Relaxed structures: TiNbGe4

Films of TiNbGe4 with (110) faces were cut to different thicknesses. Each has the bulk's composition, and bare surfaces. Indices refer to the conventional cell of the ordered crystal (F222). The in-plane lattice was held at the bulk's, and all atoms relaxed.

The (110) surface of TiNbGe4 (F222), 4.4 Å film, relaxed in PBE (GPAW):
12
Lattice="5.0305 0 0 0 8.8863 0 0 0 16.6354" pbc="T T F"
Ge 3.227 4.703 6.367
Ge 4.779 6.719 6.487
Ti 3.523 2.371 7.456
Nb 1.263 8.571 7.458
Ge 1.087 2.111 8.257
Ge 0.003 4.405 8.294
Ge 3.804 8.848 8.342
Ge 2.72 6.555 8.378
Nb 2.544 4.127 9.177
Ti 0.284 6.814 9.179
Ge 4.058 2.276 10.149
Ge 0.58 0.26 10.268

The (110) surface of TiNbGe4 (F222), 6.6 Å film, relaxed in PBE (GPAW):
18
Lattice="5.0305 0 0 0 8.8863 0 0 0 18.8201" pbc="T T F"
Ge 2.668 4.318 6.309
Ge 0.105 6.817 6.283
Ge 1.288 2.611 7.751
Ge 2.206 6.494 7.826
Ge 3.784 8.497 7.765
Ge 4.794 4.609 7.866
Nb 1.255 0.113 8.333
Ti 3.759 2.083 8.352
Nb 2.538 4.487 9.41
Ti 0.023 6.628 9.41
Nb 3.821 0.113 10.487
Ti 1.317 2.083 10.468
Ge 0.282 4.609 10.954
Ge 2.87 6.494 10.994
Ge 3.788 2.611 11.07
Ge 1.292 8.497 11.055
Ge 2.408 4.318 12.512
Ge 4.971 6.817 12.537

The (110) surface of TiNbGe4 (F222), 8.7 Å film, relaxed in PBE (GPAW):
24
Lattice="5.0305 0 0 0 8.8863 0 0 0 21.0048" pbc="T T F"
Ge 2.267 4.187 6.558
Ge 4.701 6.928 6.563
Ti 3.754 2.204 7.385
Nb 1.231 8.866 7.407
Ge 4.832 4.596 7.811
Ge 2.317 6.504 7.813
Ge 1.225 2.345 8.436
Ge 3.757 8.807 8.528
Nb 2.51 4.445 9.497
Ti 0.006 6.661 9.484
Ge 3.818 2.226 10.105
Ge 1.291 8.879 10.121
Ge 0.023 4.436 10.884
Ge 2.527 6.669 10.899
Nb 3.834 0.002 11.508
Ti 1.308 2.217 11.521
Ge 2.588 4.364 12.477
Ge 0.09 6.788 12.569
Ge 1.513 0.153 13.194
Ge 4.028 2.061 13.192
Nb 0.083 4.423 13.598
Ti 2.591 6.647 13.62
Ge 1.643 2.485 14.441
Ge 4.077 8.63 14.447
